Relaxed structures: Pb4SnTe5

Films of Pb4SnTe5 with (100) faces were cut to different thicknesses. Each has the bulk's composition, and bare surfaces. Indices refer to the conventional cell of the ordered crystal (Immm). On the cubic axes of the simpler crystal in which Sn and Pb aren't told apart, (100) is of the type {110}. The in-plane lattice was held at the bulk's, and all atoms relaxed.

Pb4SnTe5 (Immm), relaxed in r2SCAN:
{"group": "Immm", "cell": {"a": 4.598, "b": 6.503, "c": 23.0}, "sites": [["Pb", "4j", 0, 0.5, 0.0999], ["Pb", "4j", 0, 0.5, 0.3015], ["Sn", "2b", 0, 0.5, 0.5], ["Te", "2c", 0, 0, 0.5], ["Te", "4i", 0, 0, 0.0968], ["Te", "4i", 0, 0, 0.2991]]}

The (100) surface of Pb4SnTe5 (Immm), 4.5 Å film, relaxed in r2SCAN:
20
Lattice="22.9976 0 0 0 6.5027 0 0 0 15.2663" pbc="T T F"
Te 0 3.251 6.499
Te 4.615 3.251 6.496
Te 9.281 3.251 6.51
Te 13.717 3.251 6.51
Te 18.383 3.251 6.496
Sn 0 0 6.791
Pb 4.568 0 6.787
Pb 9.204 0 6.782
Pb 13.794 0 6.782
Pb 18.43 0 6.787
Pb 2.295 3.251 8.484
Pb 6.931 3.251 8.48
Sn 11.499 3.251 8.475
Pb 16.066 3.251 8.48
Pb 20.703 3.251 8.484
Te 2.218 0 8.756
Te 6.884 0 8.771
Te 11.499 0 8.768
Te 16.114 0 8.771
Te 20.78 0 8.756

The (100) surface of Pb4SnTe5 (Immm), 4.5 Å film, relaxed in PBEsol:
20
Lattice="22.6812 0 0 0 6.4128 0 0 0 15.2663" pbc="T T F"
Te 0 3.206 6.464
Te 4.549 3.206 6.463
Te 9.15 3.206 6.476
Te 13.531 3.206 6.476
Te 18.132 3.206 6.463
Sn 0 0 6.814
Pb 4.506 0 6.816
Pb 9.078 0 6.81
Pb 13.604 0 6.81
Pb 18.175 0 6.816
Pb 2.263 3.206 8.456
Pb 6.834 3.206 8.45
Sn 11.341 3.206 8.452
Pb 15.847 3.206 8.45
Pb 20.418 3.206 8.456
Te 2.191 0 8.79
Te 6.791 0 8.803
Te 11.341 0 8.802
Te 15.89 0 8.803
Te 20.491 0 8.79

The (100) surface of Pb4SnTe5 (Immm), 6.8 Å film, relaxed in r2SCAN:
30
Lattice="22.9976 0 0 0 6.5027 0 0 0 17.5326" pbc="T T F"
Te 0 3.251 6.517
Te 4.604 3.251 6.487
Te 18.394 3.251 6.487
Pb 4.586 0 6.588
Pb 9.176 0 6.613
Pb 13.821 0 6.613
Pb 18.411 0 6.588
Te 9.281 3.251 6.569
Te 13.716 3.251 6.569
Sn 0 0 6.663
Te 2.241 0 8.766
Te 6.869 0 8.766
Te 11.499 0 8.766
Te 16.128 0 8.766
Te 20.756 0 8.766
Pb 2.29 3.251 8.766
Pb 6.888 3.251 8.766
Sn 11.499 3.251 8.766
Pb 16.109 3.251 8.766
Pb 20.708 3.251 8.766
Sn 0 0 10.87
Pb 4.586 0 10.944
Pb 9.176 0 10.92
Pb 13.821 0 10.92
Pb 18.411 0 10.944
Te 0 3.251 11.016
Te 4.604 3.251 11.045
Te 9.281 3.251 10.964
Te 13.716 3.251 10.964
Te 18.394 3.251 11.045

The (100) surface of Pb4SnTe5 (Immm), 6.8 Å film, relaxed in PBEsol:
30
Lattice="22.6812 0 0 0 6.4128 0 0 0 17.5326" pbc="T T F"
Te 0 3.206 6.545
Te 4.544 3.206 6.512
Te 18.137 3.206 6.512
Pb 4.53 0 6.604
Pb 9.05 0 6.626
Pb 13.631 0 6.626
Pb 18.151 0 6.604
Te 9.156 3.206 6.596
Te 13.525 3.206 6.596
Sn 0 0 6.678
Te 2.226 0 8.766
Te 6.784 0 8.766
Te 11.341 0 8.766
Te 15.897 0 8.766
Te 20.455 0 8.766
Pb 2.265 3.206 8.766
Pb 6.793 3.206 8.766
Sn 11.341 3.206 8.766
Pb 15.888 3.206 8.766
Pb 20.416 3.206 8.766
Sn 0 0 10.855
Pb 4.53 0 10.929
Pb 9.05 0 10.906
Pb 13.631 0 10.906
Pb 18.151 0 10.929
Te 9.156 3.206 10.936
Te 13.525 3.206 10.936
Te 0 3.206 10.988
Te 4.544 3.206 11.021
Te 18.137 3.206 11.021

The (100) surface of Pb4SnTe5 (Immm), 9.1 Å film, relaxed in r2SCAN:
40
Lattice="22.9976 0 0 0 6.5027 0 0 0 19.7989" pbc="T T F"
Te 4.61 3.251 6.332
Te 18.388 3.251 6.332
Te 0 3.251 6.36
Te 9.268 3.251 6.369
Te 13.73 3.251 6.369
Pb 4.553 0 6.638
Pb 9.19 0 6.647
Pb 13.807 0 6.647
Pb 18.445 0 6.638
Sn 0 0 6.706
Sn 11.499 3.251 8.345
Pb 2.298 3.251 8.379
Pb 6.902 3.251 8.377
Pb 16.096 3.251 8.377
Pb 20.7 3.251 8.379
Te 11.499 0 8.649
Te 2.246 0 8.67
Te 6.873 0 8.656
Te 16.125 0 8.656
Te 20.752 0 8.67
Te 0 3.251 11.15
Te 4.626 3.251 11.143
Te 9.253 3.251 11.128
Te 13.744 3.251 11.128
Te 18.372 3.251 11.143
Pb 4.597 0 11.422
Pb 9.201 0 11.419
Pb 13.797 0 11.419
Pb 18.401 0 11.422
Sn 0 0 11.454
Sn 11.499 3.251 13.093
Pb 2.309 3.251 13.152
Pb 6.946 3.251 13.16
Pb 16.052 3.251 13.16
Pb 20.689 3.251 13.152
Te 2.231 0 13.43
Te 11.499 0 13.439
Te 20.767 0 13.43
Te 6.889 0 13.467
Te 16.109 0 13.467

The (100) surface of Pb4SnTe5 (Immm), 9.1 Å film, relaxed in PBEsol:
40
Lattice="22.6812 0 0 0 6.4128 0 0 0 19.7989" pbc="T T F"
Te 0 3.206 6.404
Te 4.545 3.206 6.372
Te 9.145 3.206 6.425
Te 13.536 3.206 6.425
Te 18.136 3.206 6.372
Pb 4.489 0 6.738
Pb 9.068 0 6.741
Pb 13.613 0 6.741
Pb 18.192 0 6.738
Sn 0 0 6.8
Pb 2.272 3.206 8.429
Pb 6.808 3.206 8.425
Sn 11.341 3.206 8.431
Pb 15.873 3.206 8.425
Pb 20.409 3.206 8.429
Te 2.213 0 8.784
Te 6.781 0 8.755
Te 11.341 0 8.757
Te 15.901 0 8.755
Te 20.469 0 8.784
Te 0 3.206 11.042
Te 4.56 3.206 11.044
Te 9.128 3.206 11.015
Te 13.553 3.206 11.015
Te 18.121 3.206 11.044
Sn 0 0 11.368
Pb 4.533 0 11.374
Pb 9.069 0 11.37
Pb 13.612 0 11.37
Pb 18.148 0 11.374
Sn 11.341 3.206 12.999
Pb 2.272 3.206 13.057
Pb 6.851 3.206 13.061
Pb 15.83 3.206 13.061
Pb 20.409 3.206 13.057
Te 2.195 0 13.374
Te 6.796 0 13.427
Te 11.341 0 13.395
Te 15.885 0 13.427
Te 20.486 0 13.374
